Relaxed structures: YZr2N3

Films of YZr2N3 were cut with (10-10) or (11-20) faces. Each has the bulk's composition, and bare surfaces. Indices refer to the conventional cell of the ordered crystal (P-3m1). On the cubic axes of the simpler crystal in which Y and Zr aren't told apart, (10-10) is of the type {211} and (11-20) is of the type {110}. The in-plane lattice was held at the bulk's, and all atoms relaxed.

YZr2N3 (P-3m1), relaxed in r2SCAN+SOC:
{"group": "P-3m1", "cell": {"a": 3.301, "c": 8.121}, "sites": [["N", "1b", 0, 0, 0.5], ["N", "2d", "1/3", "2/3", 0.1813], ["Y", "1a", 0, 0, 0], ["Zr", "2d", "1/3", "2/3", 0.6604]]}

The (10-10) surface of YZr2N3 (P-3m1), 14.2 Å film, relaxed in r2SCAN:
30
Lattice="3.2998 0 0 0 8.1241 0 0 0 26.2329" pbc="T T F"
N 0 1.407 6.727
Zr 0 5.24 6.68
Y 1.65 0.083 7.06
N 1.65 4.101 7.531
Zr 0 2.641 8.257
N 0 6.55 8.278
N 1.65 1.435 9.322
Zr 1.65 5.34 9.398
Y 0 8.103 10.171
N 0 4.039 10.3
Zr 1.65 2.739 11.216
N 1.65 6.671 11.222
N 0 1.453 12.129
Zr 0 5.379 12.173
Y 1.65 0 13.116
N 1.65 4.062 13.116
Zr 0 2.745 14.06
N 0 6.671 14.104
N 1.65 1.453 15.011
Zr 1.65 5.385 15.017
N 0 4.085 15.933
Y 0 0.021 16.062
Zr 1.65 2.784 16.835
N 1.65 6.689 16.911
N 0 1.574 17.955
Zr 0 5.483 17.976
N 1.65 4.023 18.702
Y 1.65 8.041 19.173
N 0 6.718 19.506
Zr 0 2.884 19.553

The (10-10) surface of YZr2N3 (P-3m1), 14.2 Å film, relaxed in PBEsol:
30
Lattice="3.2748 0 0 0 8.063 0 0 0 26.2329" pbc="T T F"
Zr 0 5.206 6.733
N 0 1.414 6.769
Y 1.637 0.104 7.16
N 1.637 4.079 7.546
Zr 0 2.641 8.315
N 0 6.517 8.314
N 1.637 1.422 9.339
Zr 1.637 5.309 9.423
Y 0 8.037 10.204
N 0 4.009 10.318
Zr 1.637 2.718 11.225
N 1.637 6.622 11.244
N 0 1.449 12.139
Zr 0 5.34 12.174
Y 1.637 0 13.116
N 1.637 4.032 13.116
Zr 0 2.723 14.059
N 0 6.614 14.094
N 1.637 1.441 14.988
Zr 1.637 5.345 15.008
N 0 4.054 15.915
Y 0 0.026 16.029
Zr 1.637 2.754 16.81
N 1.637 6.641 16.894
N 0 1.546 17.919
Zr 0 5.422 17.918
N 1.637 3.984 18.687
Y 1.637 7.959 19.073
Zr 0 2.857 19.5
N 0 6.649 19.464

The (10-10) surface of YZr2N3 (P-3m1), 14.2 Å film, relaxed in r2SCAN+SOC:
30
Lattice="3.3007 0 0 0 8.1214 0 0 0 26.2329" pbc="T T F"
N 0 1.406 6.726
Zr 0 5.24 6.68
Y 1.65 0.084 7.06
N 1.65 4.101 7.531
Zr 0 2.64 8.257
N 0 6.548 8.279
N 1.65 1.434 9.322
Zr 1.65 5.338 9.398
Y 0 8.101 10.171
N 0 4.038 10.299
Zr 1.65 2.739 11.217
N 1.65 6.669 11.221
N 0 1.452 12.129
Zr 0 5.377 12.174
Y 1.65 0 13.116
N 1.65 4.061 13.116
Zr 0 2.745 14.059
N 0 6.669 14.104
N 1.65 1.453 15.012
Zr 1.65 5.382 15.016
N 0 4.083 15.934
Y 0 0.021 16.061
Zr 1.65 2.783 16.835
N 1.65 6.687 16.911
N 0 1.574 17.954
Zr 0 5.481 17.976
N 1.65 4.021 18.701
Y 1.65 8.038 19.173
N 0 6.715 19.507
Zr 0 2.882 19.553

The (11-20) surface of YZr2N3 (P-3m1), 9.8 Å film, relaxed in r2SCAN:
36
Lattice="8.1241 0 0 0 5.7155 0 0 0 21.1857" pbc="T T F"
Y 0 2.858 6.216
N 6.606 0.879 6.593
Zr 2.708 0.962 6.628
N 1.518 4.837 6.593
Zr 5.416 4.753 6.628
N 4.062 2.858 6.673
Y 0 0 8.042
Zr 5.406 1.878 8.019
Zr 2.718 3.838 8.019
N 4.062 0 8.114
N 1.446 1.927 8.058
N 6.678 3.788 8.058
Y 0 2.858 9.728
Zr 2.764 0.943 9.761
N 6.653 0.946 9.778
N 4.062 2.858 9.768
N 1.471 4.77 9.778
Zr 5.36 4.772 9.761
N 4.062 0 11.418
N 1.471 1.912 11.408
Zr 5.36 1.915 11.425
Zr 2.764 3.801 11.425
N 6.653 3.804 11.408
Y 0 0 11.458
N 6.678 0.931 13.128
Y 0 2.858 13.144
N 4.062 2.858 13.072
N 1.446 4.785 13.128
Zr 2.718 0.98 13.167
Zr 5.406 4.736 13.167
N 4.062 0 14.513
Zr 5.416 1.896 14.558
N 1.518 1.979 14.593
N 6.606 3.736 14.593
Zr 2.708 3.82 14.558
Y 0 0 14.97

The (11-20) surface of YZr2N3 (P-3m1), 9.8 Å film, relaxed in PBEsol:
36
Lattice="8.063 0 0 0 5.6722 0 0 0 21.1857" pbc="T T F"
Y 0 2.836 6.38
N 6.565 0.878 6.602
N 1.498 4.794 6.602
Zr 2.723 0.939 6.68
N 4.032 2.836 6.665
Zr 5.34 4.733 6.68
Y 0 0 8.073
N 4.032 0 8.139
N 1.425 1.916 8.062
Zr 5.365 1.868 8.055
Zr 2.698 3.804 8.055
N 6.638 3.756 8.062
Y 0 2.836 9.749
Zr 2.737 0.938 9.767
N 6.6 0.938 9.788
N 4.032 2.836 9.779
N 1.463 4.735 9.788
Zr 5.326 4.734 9.767
Y 0 0 11.436
N 4.032 0 11.407
N 1.463 1.898 11.398
Zr 5.326 1.898 11.419
Zr 2.737 3.774 11.419
N 6.6 3.774 11.398
N 4.032 2.836 13.046
N 6.638 0.92 13.124
Zr 2.698 0.968 13.131
Y 0 2.836 13.113
Zr 5.365 4.704 13.131
N 1.425 4.752 13.124
N 4.032 0 14.521
Zr 5.34 1.897 14.505
Zr 2.723 3.775 14.505
N 1.498 1.958 14.584
N 6.565 3.714 14.584
Y 0 0 14.806

The (11-20) surface of YZr2N3 (P-3m1), 9.8 Å film, relaxed in r2SCAN+SOC:
36
Lattice="8.1214 0 0 0 5.717 0 0 0 21.1857" pbc="T T F"
Y 0 2.859 6.217
N 6.604 0.879 6.593
Zr 2.707 0.962 6.628
N 1.517 4.838 6.593
Zr 5.414 4.755 6.628
N 4.061 2.859 6.673
Y 0 0 8.042
Zr 5.404 1.878 8.018
Zr 2.717 3.839 8.018
N 4.061 0 8.113
N 1.445 1.928 8.057
N 6.677 3.789 8.057
Y 0 2.859 9.728
Zr 2.763 0.944 9.761
N 6.651 0.946 9.778
N 4.061 2.859 9.768
N 1.471 4.771 9.778
Zr 5.358 4.774 9.761
N 4.061 0 11.418
N 1.471 1.912 11.408
Zr 5.358 1.915 11.425
Zr 2.763 3.802 11.425
N 6.651 3.805 11.408
Y 0 0 11.458
N 6.677 0.931 13.128
Y 0 2.859 13.144
N 4.061 2.859 13.072
N 1.445 4.786 13.128
Zr 2.717 0.98 13.167
Zr 5.404 4.737 13.167
N 4.061 0 14.513
Zr 5.414 1.896 14.558
N 1.517 1.98 14.593
N 6.604 3.737 14.593
Zr 2.707 3.821 14.558
Y 0 0 14.969
